Crystal record: Fe2PtNi (R-3m)

This crystal was modelled from Fe2CoNi (R-3m; itself made from Ni by substitution) by replacing Co by Pt.

Method
The geometry is from PBEsol (VASP, 500 eV cutoff) under symmetry constraints. Values from the machine-learned potential SevenNet-0 follow a separate relaxation.

Computing times, on virtual CPUs of a shared server
Method | k-points | One run
PBEsol (VASP) | 18×18×18 | 4.4 min on 8 CPUs
r2SCAN (VASP) | 18×18×18 | 11 min on 12 CPUs
SevenNet-0 | n/a | 1.2 s on 1 CPU
One run is the wall time to compute the 4-atom cell from scratch, at fixed geometry with those k-points, plus any analysis of its bands, orbitals and charges, which differs between methods.

The density of states is a broadened average over interpolated bands, and can be 20% or more from the value at the Fermi level itself. The Fermi velocity is from interpolated bands, which at times puts it 10 to 20% too low. Bulk Fe2PtNi was computed with parallel spins. At its relaxed geometry under PBEsol, one antiparallel start ends about 145 meV per magnetic atom higher, and no other order was tried.

Structure
The crystal is trigonal (R-3m). Its primitive cell in JSON:
{"lattice_angstrom": [[1.3076, 2.2648, 0.0], [-1.3076, 2.2648, 0.0], [0.0, -1.5099, 8.34]], "species": ["Fe", "Fe", "Pt", "Ni"], "fractional": [[0.7546, 0.7546, 0.2639], [0.2454, 0.2454, 0.7361], [0.0, 0.0, 0.0], [0.5, 0.5, 0.5]]}

Properties
Property | PBEsol | SevenNet-0
Formation energy (eV/atom) | 0.016 | 0.036
Spin moment per atom (μB) | 1.59 | n/a
Volume per atom (Å³) | 12.35 | 13.00
Bulk modulus (GPa) | n/a | 194
Density of states at E_F (states/eV per atom) | 0.88 | n/a
Mean Fermi velocity (10⁵ m/s) | 3.5 | n/a

It has no band gap in PBEsol, and the states at the Fermi level are mainly Fe d and Ni d.

Stability
At 0 K, SevenNet-0 finds it unstable, with imaginary vibration in a supercell of 64 atoms (down to 74i cm⁻¹).